Crystal record: PdPt3GeSi3 (R3m)

This crystal was derived from PdNi3GeSi3 (R3; itself made from NiSi by substitution) by replacing Ni by Pt.

How was it computed?
The geometry is from r2SCAN (VASP, 500 eV cutoff) under symmetry constraints. Single-point runs followed with the hybrid HSE06 (VASP). Values from PBEsol (VASP) and the machine-learned potential PET-OMat-S follow a separate relaxation.

Computing times, on virtual CPUs of a shared AMD EPYC server
Method | k-points | One run
r2SCAN (VASP) | 9×9×9 | not given
r2SCAN (GPAW) | 9×9×9 | 5.5 min on 8 CPUs
PBEsol (VASP) | 9×9×9 | not given
LAK (VASP) | 9×9×9 | not given
r2SCAN-L (VASP) | 9×9×9 | not given
HSE06 (VASP) | 8×8×8 | not given
PET-OMat-S | n/a | under 1 s on 1 CPU
One run is the wall time to compute the 8-atom cell from scratch, at fixed geometry with those k-points, plus any analysis of its bands, orbitals and charges, which differs between methods. HSE06 (VASP) takes its exact exchange from every second k-point along each axis.

An atom moved by 1.3 Å as the cell relaxed, so its bonds may not be those that it was built with. A machine-learned potential finds that this structure, once disturbed, distorts and gains at least 53 meV per atom. HSE06 tends to make a metal's bands too wide and its moments too large, so a GGA is often nearer to measurement. The density of states is a broadened average over interpolated bands, and can be 20% or more from the value at the Fermi level itself.

What does the calculation predict?
Method | Formation energy (eV/atom) | Volume per atom (Å³) | Density of states at E_F (states/eV per atom)
r2SCAN | −0.452 | 15.15 | 0.17
HSE06 | n/a | n/a | 0.11
PBEsol | −0.519 | 14.93 | 0.20
PET-OMat-S | −0.441 | 15.55 | n/a

It has no band gap in r2SCAN. It has none in HSE06 either.

What is known of its stability?
At 0 K, PET-OMat-S finds it unstable, with imaginary vibration at the zone centre (down to 58i cm⁻¹).

Where are the atoms?
The crystal is trigonal (R3m). Its primitive cell in POSCAR format:
PdPt3GeSi3
1.0
3.4516 1.9928 -2.9358
0 -3.9856 -2.9358
-3.4516 1.9928 -2.9358
Si Pt Ge Pd
3 3 1 1
Direct
0.8034 0.2029 0.2029
0.2029 0.2029 0.8034
0.2029 0.8034 0.2029
0.2841 0.712 0.712
0.712 0.712 0.2841
0.712 0.2841 0.712
0.7912 0.7912 0.7912
0.2916 0.2916 0.2916